Relaxed structures: Zr4Ru7Si6

One point defect at a time was put into Zr4Ru7Si6: Ru vacancy (12-fold site); Si-on-Ru antisite (12-fold site). The perfect cell has 34 atoms. Its lattice was held, and the atoms relaxed.

Zr4Ru7Si6 (Im-3m), relaxed in r2SCAN:
{"group": "Im-3m", "cell": {"a": 8.026}, "sites": [["Ru", "2a", 0, 0, 0], ["Ru", "12d", 0, 0.25, 0.5], ["Si", "12e", 0, 0, 0.3131], ["Zr", "8c", 0.25, 0.25, 0.25]]}

Zr4Ru7Si6 (Im-3m), relaxed in PBEsol:
{"group": "Im-3m", "cell": {"a": 7.979}, "sites": [["Ru", "2a", 0, 0, 0], ["Ru", "12d", 0, 0.25, 0.5], ["Si", "12e", 0, 0, 0.3115], ["Zr", "8c", 0.25, 0.25, 0.25]]}

Zr4Ru7Si6 (Im-3m), relaxed in r2SCAN+D3(BJ):
{"group": "Im-3m", "cell": {"a": 7.991}, "sites": [["Ru", "2a", 0, 0, 0], ["Ru", "12d", 0, 0.25, 0.5], ["Si", "12e", 0, 0, 0.3126], ["Zr", "8c", 0.25, 0.25, 0.25]]}

A neutral Ru vacancy (12-fold site) in Zr4Ru7Si6 (Im-3m), 34-atom cell, relaxed in r2SCAN:
{"group": "P-4m2", "cell": {"a": 8.026, "c": 8.026}, "sites": [["Ru", "1a", 0, 0, 0], ["Ru", "1c", 0.5, 0.5, 0.5], ["Ru", "1d", 0, 0, 0.5], ["Ru", "2g", 0, 0.5, 0.2518], ["Ru", "4j", 0, 0.2488, 0.7512], ["Ru", "4k", 0.2501, 0.5, 0.7515], ["Si", "2g", 0, 0.5, 0.5688], ["Si", "2g", 0, 0.5, 0.9374], ["Si", "4j", 0, 0.1872, 0.2481], ["Si", "4k", 0.3228, 0.5, 0.2506], ["Zr", "4h", 0.2527, 0.2527, 0], ["Zr", "4i", 0.2499, 0.2499, 0.5]]}

A neutral Ru vacancy (12-fold site) in Zr4Ru7Si6 (Im-3m), 34-atom cell, relaxed in PBEsol:
{"group": "P-4m2", "cell": {"a": 7.979, "c": 7.979}, "sites": [["Ru", "1a", 0, 0, 0], ["Ru", "1c", 0.5, 0.5, 0.5], ["Ru", "1d", 0, 0, 0.5], ["Ru", "2g", 0, 0.5, 0.2514], ["Ru", "4j", 0, 0.249, 0.751], ["Ru", "4k", 0.2497, 0.5, 0.7502], ["Si", "2g", 0, 0.5, 0.5659], ["Si", "2g", 0, 0.5, 0.9388], ["Si", "4j", 0, 0.1887, 0.2476], ["Si", "4k", 0.3208, 0.5, 0.2494], ["Zr", "4h", 0.253, 0.253, 0], ["Zr", "4i", 0.2498, 0.2498, 0.5]]}

A neutral Ru vacancy (12-fold site) in Zr4Ru7Si6 (Im-3m), 34-atom cell, relaxed in r2SCAN+D3(BJ):
{"group": "P-4m2", "cell": {"a": 7.991, "c": 7.991}, "sites": [["Ru", "1a", 0, 0, 0], ["Ru", "1c", 0.5, 0.5, 0.5], ["Ru", "1d", 0, 0, 0.5], ["Ru", "2g", 0, 0.5, 0.2518], ["Ru", "4j", 0, 0.2488, 0.751], ["Ru", "4k", 0.2501, 0.5, 0.7518], ["Si", "2g", 0, 0.5, 0.5683], ["Si", "2g", 0, 0.5, 0.938], ["Si", "4j", 0, 0.1876, 0.248], ["Si", "4k", 0.3225, 0.5, 0.25], ["Zr", "4h", 0.2528, 0.2528, 0], ["Zr", "4i", 0.2501, 0.2501, 0.5]]}

A neutral Si-on-Ru antisite (12-fold site) in Zr4Ru7Si6 (Im-3m), 34-atom cell, relaxed in r2SCAN:
{"group": "P-4m2", "cell": {"a": 8.026, "c": 8.026}, "sites": [["Ru", "1a", 0, 0, 0], ["Ru", "1c", 0.5, 0.5, 0.5], ["Ru", "1d", 0, 0, 0.5], ["Ru", "2g", 0, 0.5, 0.2531], ["Ru", "4j", 0, 0.2499, 0.751], ["Ru", "4k", 0.2595, 0.5, 0.7635], ["Si", "1b", 0.5, 0.5, 0], ["Si", "2g", 0, 0.5, 0.5772], ["Si", "2g", 0, 0.5, 0.937], ["Si", "4j", 0, 0.1853, 0.2512], ["Si", "4k", 0.3079, 0.5, 0.262], ["Zr", "4h", 0.245, 0.245, 0], ["Zr", "4i", 0.2485, 0.2485, 0.5]]}

A neutral Si-on-Ru antisite (12-fold site) in Zr4Ru7Si6 (Im-3m), 34-atom cell, relaxed in PBEsol:
{"group": "P-4m2", "cell": {"a": 7.979, "c": 7.979}, "sites": [["Ru", "1a", 0, 0, 0], ["Ru", "1c", 0.5, 0.5, 0.5], ["Ru", "1d", 0, 0, 0.5], ["Ru", "2g", 0, 0.5, 0.2526], ["Ru", "4j", 0, 0.2503, 0.7509], ["Ru", "4k", 0.2589, 0.5, 0.7613], ["Si", "1b", 0.5, 0.5, 0], ["Si", "2g", 0, 0.5, 0.5736], ["Si", "2g", 0, 0.5, 0.9383], ["Si", "4j", 0, 0.1866, 0.2508], ["Si", "4k", 0.3063, 0.5, 0.2615], ["Zr", "4h", 0.2453, 0.2453, 0], ["Zr", "4i", 0.2483, 0.2483, 0.5]]}

A neutral Si-on-Ru antisite (12-fold site) in Zr4Ru7Si6 (Im-3m), 34-atom cell, relaxed in r2SCAN+D3(BJ):
{"group": "P-4m2", "cell": {"a": 7.991, "c": 7.991}, "sites": [["Ru", "1a", 0, 0, 0], ["Ru", "1c", 0.5, 0.5, 0.5], ["Ru", "1d", 0, 0, 0.5], ["Ru", "2g", 0, 0.5, 0.2532], ["Ru", "4j", 0, 0.2501, 0.7511], ["Ru", "4k", 0.2591, 0.5, 0.7633], ["Si", "1b", 0.5, 0.5, 0], ["Si", "2g", 0, 0.5, 0.5756], ["Si", "2g", 0, 0.5, 0.9379], ["Si", "4j", 0, 0.1858, 0.2511], ["Si", "4k", 0.3075, 0.5, 0.2616], ["Zr", "4h", 0.2452, 0.2452, 0], ["Zr", "4i", 0.2485, 0.2485, 0.5]]}
